Relaxed structures: Ti4GeSi7

One point defect at a time was put into Ti4GeSi7: Ge-on-Si antisite (site 4 of 5); O interstitial. The perfect cell has 24 atoms. Its lattice was held, and the atoms relaxed.

Ti4GeSi7 (C2), relaxed in r2SCAN (VASP):
{"group": "C2", "cell": {"a": 8.561, "b": 8.283, "c": 4.811, "beta": 90.04}, "sites": [["Ge", "2b", 0, 0.3366, 0.5], ["Si", "2a", 0, 0.1574, 0], ["Si", "2a", 0, 0.8367, 0], ["Si", "2b", 0, 0.6664, 0.5], ["Si", "4c", 0.2467, 0.9137, 0.757], ["Si", "4c", 0.2497, 0.5883, 0.7479], ["Ti", "2a", 0, 0.5018, 0], ["Ti", "2b", 0, 0.9985, 0.5], ["Ti", "4c", 0.2485, 0.7493, 0.2486]]}

A neutral Ge-on-Si antisite (site 4 of 5) in Ti4GeSi7 (C2), 24-atom cell, relaxed in r2SCAN (VASP):
24
Lattice="4.2789 -4.1416 -4.8093 -4.2789 -4.1416 4.8093 -4.2825 4.1416 -4.8125" pbc="T T T"
Ti -2.154 -2.068 -6.007
Si -2.145 0.701 -6.015
Si -0.002 -1.341 -4.811
Si 2.133 -4.878 -3.599
Si -2.172 -3.427 -3.643
Si -2.139 -0.728 -3.607
Si -0.01 -5.503 -2.379
Ti -4.284 -4.135 -2.417
Ge -0.006 -2.784 -2.411
Si -4.273 -1.361 -2.433
Ge -4.276 1.358 -2.402
Si -2.144 -4.869 -1.205
Ti -2.142 -2.058 -1.204
Si -6.416 -0.736 -1.213
Si -2.11 0.714 -1.169
Si 0 -6.931 0
Ti 0 -4.151 0
Ge -4.281 -2.778 -0.002
Si 0 -1.303 0
Ti -4.281 -0.004 -0.002
Ti -2.129 -6.209 1.195
Si -2.138 -3.44 1.202
Ti -6.42 -2.058 1.201
Ti -4.277 -4.135 2.414

A neutral Ge-on-Si antisite (site 4 of 5) in Ti4GeSi7 (C2), 24-atom cell, relaxed in PBEsol (Quantum ESPRESSO):
24
Lattice="4.2658 -4.1104 -4.7859 -4.2658 -4.1104 4.7859 -4.2681 4.1104 -4.788" pbc="T T T"
Ti -2.146 -2.053 -5.977
Si -2.137 0.685 -5.984
Si -0.001 -1.34 -4.787
Si 2.127 -4.83 -3.582
Si -2.163 -3.412 -3.622
Si -2.132 -0.71 -3.588
Si -0.008 -5.469 -2.369
Ti -4.27 -4.103 -2.404
Ge -0.006 -2.754 -2.398
Si -4.26 -1.359 -2.419
Ge -4.262 1.356 -2.39
Si -2.136 -4.821 -1.2
Ti -2.135 -2.044 -1.198
Si -6.395 -0.72 -1.206
Si -2.106 0.698 -1.166
Si 0 -6.867 0
Ti 0 -4.118 0
Ge -4.267 -2.748 -0.001
Si 0 -1.308 0
Ti -4.267 -0.002 -0.001
Ti -2.122 -6.164 1.189
Si -2.131 -3.425 1.196
Ti -6.399 -2.044 1.196
Ti -4.264 -4.103 2.402

A neutral O interstitial in Ti4GeSi7 (C2), 24-atom cell, relaxed in r2SCAN (VASP):
25
Lattice="4.2789 -4.1416 -4.8093 -4.2789 -4.1416 4.8093 -4.2825 4.1416 -4.8125" pbc="T T T"
Ti -0.008 -0.011 -7.284
Ti -2.208 -2.052 -6.089
Si -2.141 0.727 -6.117
Si -0.049 -1.334 -4.93
Si -4.223 -2.737 -4.714
Ti -2.218 2.099 -3.875
Si -2.192 -0.832 -3.751
Si -2.158 -3.423 -3.675
Si 2.096 -4.944 -3.595
Ge -0.038 -2.747 -2.473
Si -4.316 -1.35 -2.493
Ti -0.038 -0.009 -2.529
Ge -4.31 1.341 -2.469
Si -0.087 -5.397 -2.379
Si -6.443 -0.696 -1.356
Ti -2.19 -1.958 -1.289
Si -2.248 -4.572 -1.105
Si -2.033 0.605 -0.909
Ti -0.026 -4.132 -0.088
Si -4.28 -2.805 -0.133
Si -0.093 -1.232 -0.084
Ti -4.318 -0.038 -0.065
Ti -2.165 -6.172 1.131
Si -2.182 -3.334 1.131
O -5.651 -2.621 2.586

A neutral O interstitial in Ti4GeSi7 (C2), 24-atom cell, relaxed in PBEsol (Quantum ESPRESSO):
25
Lattice="4.2658 -4.1104 -4.7859 -4.2658 -4.1104 4.7859 -4.2681 4.1104 -4.788" pbc="T T T"
Ti -0.005 -0.01 -7.245
Ti -2.196 -2.038 -6.059
Si -2.132 0.707 -6.084
Si -0.051 -1.336 -4.897
Si -4.217 -2.712 -4.711
Ti -2.203 2.081 -3.857
Si -2.154 -3.407 -3.658
Si -2.189 -0.802 -3.724
Si 2.099 -4.893 -3.576
Ge -0.036 -2.708 -2.46
Si -4.306 -1.355 -2.473
Ti -0.046 0.011 -2.508
Ge -4.283 1.341 -2.451
Si -0.062 -5.345 -2.381
Ti -2.183 -1.955 -1.283
Si -6.426 -0.673 -1.345
Si -2.23 -4.568 -1.115
Si -2.057 0.59 -0.912
Ti -0.028 -4.097 -0.089
Si -4.262 -2.771 -0.121
Si -0.089 -1.248 -0.082
Ti -4.309 -0.036 -0.061
Ti -2.156 -6.13 1.123
Si -2.17 -3.325 1.129
O -5.647 -2.587 2.576
